Relaxed structures: AlF3

One point defect at a time was put into AlF3: F vacancy (site 2 of 4); F vacancy (site 4 of 4); Al vacancy (site 2 of 2). The perfect cell has 24 atoms. Its lattice was held, and the atoms relaxed.

A neutral F vacancy (site 2 of 4) in AlF3 (Cmcm), 24-atom cell, spin-polarized, relaxed in PBE (GPAW):
{"group": "Amm2", "cell": {"a": 7.292, "b": 7.058, "c": 12.221}, "sites": [["Al", "4c", 0.246, 0, 0.5003], ["Al", "8f", 0.2492, 0.2499, 0.7503], ["F", "2b", 0.5, 0, 0.5042], ["F", "4c", 0.2273, 0, 0.2121], ["F", "4c", 0.2744, 0, 0.7882], ["F", "4d", 0, 0.2266, 0.7565], ["F", "4e", 0.5, 0.2277, 0.2443], ["F", "8f", 0.2407, 0.1855, 0.6051], ["F", "8f", 0.2495, 0.1854, 0.3954]]}

A neutral F vacancy (site 4 of 4) in AlF3 (Cmcm), 24-atom cell, spin-polarized, relaxed in PBE (GPAW):
23
Lattice="3.5288 -6.1105 0 3.5288 6.1105 0 0 0 7.2921" pbc="T T T"
Al 3.529 0.015 0.001
F 2.198 1.286 0.127
F 4.859 1.286 0.127
F 1.729 -2.91 1.822
F 5.328 -2.91 1.822
F 3.529 -0.169 1.823
F 3.529 -3.546 3.535
F 2.229 1.284 3.521
F 4.829 1.284 3.521
Al 1.772 -3.061 3.646
Al 5.285 -3.061 3.646
Al 3.529 0 3.647
F 2.232 -1.289 3.773
F 4.826 -1.289 3.773
F 3.529 3.519 3.753
F 1.877 -3.215 5.469
F 5.181 -3.215 5.469
F 3.529 0.2 5.47
F 2.226 -1.268 7.162
F 4.832 -1.268 7.162
F 3.529 3.505 7.185
Al 1.792 -3.047 7.289
Al 5.266 -3.047 7.289

A neutral Al vacancy (site 2 of 2) in AlF3 (Cmcm), 24-atom cell, spin-polarized, relaxed in PBE (GPAW):
23
Lattice="3.5288 -6.1105 0 3.5288 6.1105 0 0 0 7.2921" pbc="T T T"
Al 1.764 -3.055 0
Al 3.529 0 0
F 4.838 1.28 0.01
Al 1.764 3.055 0
F 3.515 -3.513 0.298
F 2.242 1.282 0.26
F 2.033 3.449 1.701
F 3.67 -0.189 1.828
F 5.033 3.108 1.828
F 3.57 -3.203 3.353
F 2.489 1.495 3.389
Al 1.764 -3.055 3.646
Al 3.529 0 3.646
F 5.021 1.175 3.636
F 2.037 -1.175 3.656
F 4.568 -1.495 3.904
F 3.487 3.203 3.939
F 2.025 -3.108 5.464
F 3.388 0.189 5.465
F 5.024 -3.449 5.592
F 4.816 -1.282 7.032
F 3.543 3.513 6.995
F 2.219 -1.28 7.282
